Relaxed structures: Pt2Si3

In Pt2Si3, one Si atom in 18 (4-fold site) was replaced by Co, Ni or Au. All runs used one cell of 30 atoms, in which the atoms and the lattice relaxed.

Co substituting for Si (4-fold site) in Pt2Si3 (P63/mmc), 1 in 18, relaxed in r2SCAN:
{"group": "P31m", "cell": {"a": 6.664, "c": 12.335}, "sites": [["Co", "1a", 0, 0, 0.4672], ["Pt", "1a", 0, 0, 0.6662], ["Pt", "1a", 0, 0, 0.8791], ["Pt", "2b", "1/3", "2/3", 0.629], ["Pt", "2b", "1/3", "2/3", 0.8553], ["Pt", "3c", 0, 0.3273, 0.3545], ["Pt", "3c", 0, 0.3485, 0.1343], ["Si", "1a", 0, 0, 0.0728], ["Si", "2b", "1/3", "2/3", 0.056], ["Si", "2b", "1/3", "2/3", 0.4321], ["Si", "3c", 0, 0.3097, 0.5526], ["Si", "3c", 0, 0.3367, 0.9371], ["Si", "3c", 0, 0.6647, 0.7519], ["Si", "3c", 0, 0.6654, 0.2597]]}

Co substituting for Si (4-fold site) in Pt2Si3 (P63/mmc), 1 in 18, relaxed in PBEsol:
{"group": "P31m", "cell": {"a": 6.648, "c": 12.294}, "sites": [["Co", "1a", 0, 0, 0.4671], ["Pt", "1a", 0, 0, 0.667], ["Pt", "1a", 0, 0, 0.8793], ["Pt", "2b", "1/3", "2/3", 0.6294], ["Pt", "2b", "1/3", "2/3", 0.8548], ["Pt", "3c", 0, 0.3251, 0.3546], ["Pt", "3c", 0, 0.3492, 0.1352], ["Si", "1a", 0, 0, 0.0745], ["Si", "2b", "1/3", "2/3", 0.0567], ["Si", "2b", "1/3", "2/3", 0.4311], ["Si", "3c", 0, 0.3087, 0.5539], ["Si", "3c", 0, 0.3368, 0.9366], ["Si", "3c", 0, 0.6634, 0.7505], ["Si", "3c", 0, 0.6648, 0.2585]]}

Co substituting for Si (4-fold site) in Pt2Si3 (P63/mmc), 1 in 18, relaxed in r2SCAN+rVV10:
{"group": "P31m", "cell": {"a": 6.647, "c": 12.311}, "sites": [["Co", "1a", 0, 0, 0.4669], ["Pt", "1a", 0, 0, 0.6661], ["Pt", "1a", 0, 0, 0.8788], ["Pt", "2b", "1/3", "2/3", 0.6294], ["Pt", "2b", "1/3", "2/3", 0.8553], ["Pt", "3c", 0, 0.3272, 0.3545], ["Pt", "3c", 0, 0.3482, 0.1346], ["Si", "1a", 0, 0, 0.0727], ["Si", "2b", "1/3", "2/3", 0.056], ["Si", "2b", "1/3", "2/3", 0.4323], ["Si", "3c", 0, 0.3098, 0.5528], ["Si", "3c", 0, 0.3366, 0.9372], ["Si", "3c", 0, 0.6645, 0.7516], ["Si", "3c", 0, 0.6655, 0.2591]]}

Ni substituting for Si (4-fold site) in Pt2Si3 (P63/mmc), 1 in 18, relaxed in r2SCAN:
{"group": "P31m", "cell": {"a": 6.679, "c": 12.282}, "sites": [["Ni", "1a", 0, 0, 0.4625], ["Pt", "1a", 0, 0, 0.6632], ["Pt", "1a", 0, 0, 0.8765], ["Pt", "2b", "1/3", "2/3", 0.6303], ["Pt", "2b", "1/3", "2/3", 0.8565], ["Pt", "3c", 0, 0.3323, 0.3555], ["Pt", "3c", 0, 0.3455, 0.135], ["Si", "1a", 0, 0, 0.0716], ["Si", "2b", "1/3", "2/3", 0.0574], ["Si", "2b", "1/3", "2/3", 0.4334], ["Si", "3c", 0, 0.3111, 0.5541], ["Si", "3c", 0, 0.3357, 0.9371], ["Si", "3c", 0, 0.6633, 0.7509], ["Si", "3c", 0, 0.6675, 0.2579]]}

Ni substituting for Si (4-fold site) in Pt2Si3 (P63/mmc), 1 in 18, relaxed in PBEsol:
{"group": "P31m", "cell": {"a": 6.663, "c": 12.246}, "sites": [["Ni", "1a", 0, 0, 0.463], ["Pt", "1a", 0, 0, 0.6643], ["Pt", "1a", 0, 0, 0.8769], ["Pt", "2b", "1/3", "2/3", 0.6304], ["Pt", "2b", "1/3", "2/3", 0.8559], ["Pt", "3c", 0, 0.3299, 0.3554], ["Pt", "3c", 0, 0.3464, 0.1357], ["Si", "1a", 0, 0, 0.0733], ["Si", "2b", "1/3", "2/3", 0.0581], ["Si", "2b", "1/3", "2/3", 0.4322], ["Si", "3c", 0, 0.3104, 0.5551], ["Si", "3c", 0, 0.336, 0.9365], ["Si", "3c", 0, 0.6623, 0.7497], ["Si", "3c", 0, 0.667, 0.2573]]}

Ni substituting for Si (4-fold site) in Pt2Si3 (P63/mmc), 1 in 18, relaxed in r2SCAN+rVV10:
{"group": "P31m", "cell": {"a": 6.661, "c": 12.259}, "sites": [["Ni", "1a", 0, 0, 0.4625], ["Pt", "1a", 0, 0, 0.6633], ["Pt", "1a", 0, 0, 0.8764], ["Pt", "2b", "1/3", "2/3", 0.6305], ["Pt", "2b", "1/3", "2/3", 0.8564], ["Pt", "3c", 0, 0.3317, 0.3555], ["Pt", "3c", 0, 0.3455, 0.1353], ["Si", "1a", 0, 0, 0.0717], ["Si", "2b", "1/3", "2/3", 0.0573], ["Si", "2b", "1/3", "2/3", 0.4334], ["Si", "3c", 0, 0.3112, 0.5542], ["Si", "3c", 0, 0.3357, 0.9372], ["Si", "3c", 0, 0.6631, 0.7507], ["Si", "3c", 0, 0.6674, 0.2574]]}

Au substituting for Si (4-fold site) in Pt2Si3 (P63/mmc), 1 in 18, relaxed in r2SCAN:
{"group": "P31m", "cell": {"a": 6.768, "c": 12.169}, "sites": [["Au", "1a", 0, 0, 0.4124], ["Pt", "1a", 0, 0, 0.6452], ["Pt", "1a", 0, 0, 0.8627], ["Pt", "2b", "1/3", "2/3", 0.6401], ["Pt", "2b", "1/3", "2/3", 0.864], ["Pt", "3c", 0, 0.3186, 0.1361], ["Pt", "3c", 0, 0.3921, 0.3557], ["Si", "1a", 0, 0, 0.0567], ["Si", "2b", "1/3", "2/3", 0.0675], ["Si", "2b", "1/3", "2/3", 0.4461], ["Si", "3c", 0, 0.324, 0.5592], ["Si", "3c", 0, 0.3347, 0.9372], ["Si", "3c", 0, 0.6639, 0.7498], ["Si", "3c", 0, 0.702, 0.2578]]}

Au substituting for Si (4-fold site) in Pt2Si3 (P63/mmc), 1 in 18, relaxed in PBEsol:
{"group": "P31m", "cell": {"a": 6.751, "c": 12.133}, "sites": [["Au", "1a", 0, 0, 0.4158], ["Pt", "1a", 0, 0, 0.6463], ["Pt", "1a", 0, 0, 0.8626], ["Pt", "2b", "1/3", "2/3", 0.64], ["Pt", "2b", "1/3", "2/3", 0.8634], ["Pt", "3c", 0, 0.3191, 0.1363], ["Pt", "3c", 0, 0.3898, 0.355], ["Si", "1a", 0, 0, 0.0574], ["Si", "2b", "1/3", "2/3", 0.0686], ["Si", "2b", "1/3", "2/3", 0.4449], ["Si", "3c", 0, 0.3233, 0.5594], ["Si", "3c", 0, 0.3348, 0.9363], ["Si", "3c", 0, 0.6636, 0.7498], ["Si", "3c", 0, 0.7019, 0.258]]}

Au substituting for Si (4-fold site) in Pt2Si3 (P63/mmc), 1 in 18, relaxed in r2SCAN+rVV10:
{"group": "P31m", "cell": {"a": 6.749, "c": 12.148}, "sites": [["Au", "1a", 0, 0, 0.4138], ["Pt", "1a", 0, 0, 0.6455], ["Pt", "1a", 0, 0, 0.8627], ["Pt", "2b", "1/3", "2/3", 0.6401], ["Pt", "2b", "1/3", "2/3", 0.8638], ["Pt", "3c", 0, 0.319, 0.1362], ["Pt", "3c", 0, 0.3913, 0.3555], ["Si", "1a", 0, 0, 0.0568], ["Si", "2b", "1/3", "2/3", 0.0674], ["Si", "2b", "1/3", "2/3", 0.446], ["Si", "3c", 0, 0.3238, 0.5591], ["Si", "3c", 0, 0.3347, 0.9371], ["Si", "3c", 0, 0.6637, 0.7498], ["Si", "3c", 0, 0.7017, 0.2577]]}
